Computed properties of Fe7Re6 (R-3m)

This crystal was derived from Fe7Mo6 (R-3m) by replacing Mo by Re.

Method
Our DFT code relaxed the cell in PBEsol, with our DFT code's soft PAW datasets, plane waves to 420 eV, Gaussian smearing of 0.1 eV. That geometry also served for r2SCAN (VASP). A copy was also relaxed with the hybrid HSE06 (our DFT code) and the machine-learned potential PET-OMat-S.

Computing times, on virtual CPUs of a shared AMD EPYC server
Method | k-points | One run
PBEsol (our DFT code) | 8×8×8 | 75 s on 2 CPUs
r2SCAN (VASP) | 8×8×8 | not given
mBEEF (VASP) | 8×8×8 | not given
HSE12 (our DFT code) | 8×8×8 | 2.3 min on 16 CPUs
HSE06 (our DFT code) | 8×8×8 | 2.2 min on 16 CPUs
PET-OMat-S | n/a | under 1 s on 1 CPU
PBEsol+DMFT (w2dynamics) | 8×8×8 | not given
One run is the wall time to compute the 13-atom cell from scratch, at fixed geometry with those k-points, plus any analysis of its bands, orbitals and charges, which differs between methods. DMFT's k-points and times are for primitive cells, which can have fewer atoms, and one run covers its bands and all the iterations of its loop.

HSE06 tends to make a metal's bands too wide and its moments too large, so a GGA is often nearer to measurement. The density of states is a broadened average over interpolated bands, and can be 20% or more from the value at the Fermi level itself. The spins were started parallel, and another order may lie lower.

Structure
data_Fe7Re6
_symmetry_space_group_name_H-M 'R-3m'
_symmetry_Int_Tables_number 166
_cell_length_a 4.622
_cell_length_b 4.622
_cell_length_c 25.295
_cell_angle_alpha 90
_cell_angle_beta 90
_cell_angle_gamma 120
loop_
_atom_site_label
_atom_site_fract_x
_atom_site_fract_y
_atom_site_fract_z
Fe1 0 0 0
Fe2 0.3354 0.1677 0.076
Re1 0 0 0.1656
Re2 0 0 0.3474
Re3 0 0 0.4512

Properties
Property | Method and value
Formation energy (eV/atom) | PBEsol gives −0.096, PET-OMat-S gives −0.049
Spin moment per atom (μB) | PBEsol gives 0.45, HSE06 gives 1.71, r2SCAN gives 1.03
Volume per atom (Å³) | PBEsol gives 12.00, PET-OMat-S gives 12.43
Bulk modulus (GPa) | PET-OMat-S gives 258
Density of states within 0.4 eV of E_F (states/eV per atom) | PBEsol gives 1.06, HSE06 gives 0.54, r2SCAN gives 0.96

It has no band gap in PBEsol, and the states at the Fermi level are mainly Fe d and Re d. It has none in HSE12 or HSE06 either. Dynamical mean-field theory (PBEsol+DMFT in w2dynamics; U = 6.6 eV and J = 0.82 eV on Fe d) describes the paramagnet at 600 K. Such results depend on U and J. The paramagnet is a Fermi liquid. It has a mass enhancement of 1.6 and unscreened d moments of up to 0.8 μB.

Stability
At 0 K, PET-OMat-S finds no imaginary vibration in a supercell of 52 atoms.